Triclinic In2SeS from first principles

In2SeS was derived from In2SeS (P21/m; itself made from InSe by substitution) by rearranging the S and Se atoms into a pattern of space group P-1.

How was it computed?
Structure relaxed by PBE+D3(BJ) in the program VASP. Also run on that structure: the hybrid HSE06@PBE (GPAW).

Computing times, on virtual CPUs of a shared server
Method | k-points | One run
PBE+D3(BJ) (VASP) | 4×4×4 | not given
r2SCAN+D3(BJ) (VASP) | 4×4×4 | not given
HSE06@PBE (GPAW) | 2×2×2 | 3.8 min on 4 CPUs
One run is the wall time to compute the 16-atom cell from scratch, at fixed geometry with those k-points, plus any analysis of its bands, orbitals and charges, which differs between methods.

The HSE06@PBE k-mesh misses a band edge, which was reached by a step of 0.61 eV along the PBE+D3(BJ) bands. The formation energy's elemental references include the S8 molecule.

Where are the atoms?
data_In2SeS
_symmetry_space_group_name_H-M 'P-1'
_symmetry_Int_Tables_number 2
_cell_length_a 5.998
_cell_length_b 6.005
_cell_length_c 11.703
_cell_angle_alpha 104.33
_cell_angle_beta 102.57
_cell_angle_gamma 95.02
loop_
_atom_site_label
_atom_site_fract_x
_atom_site_fract_y
_atom_site_fract_z
S1 0.0772 0.0785 0.1554
Se1 0.5621 0.5893 0.1535
S2 0.1711 0.668 0.3424
Se2 0.6878 0.1635 0.3488
In1 0.2343 0.3684 0.6132
In2 0.2514 0.1163 0.3812
In3 0.4842 0.1204 0.1152
In4 0.0027 0.3694 0.8833

What is known of its stability?
At 0 K, the machine-learned potential MACE-MPA-0+D3(BJ) finds no imaginary vibration in a supercell of 64 atoms. In PBE+D3(BJ) another ordering, of space group P2/m, lies 2 meV/atom lower.

What does the calculation predict?
Property | Method and value
Band gap (eV) | PBE+D3(BJ) gives 0.71, HSE06@PBE gives 1.28
Formation energy (eV/atom) | PBE+D3(BJ) gives −0.535
Volume per atom (Å³) | PBE+D3(BJ) gives 24.63

In PBE+D3(BJ) the gap is indirect; the valence edge is mainly Se p and S p.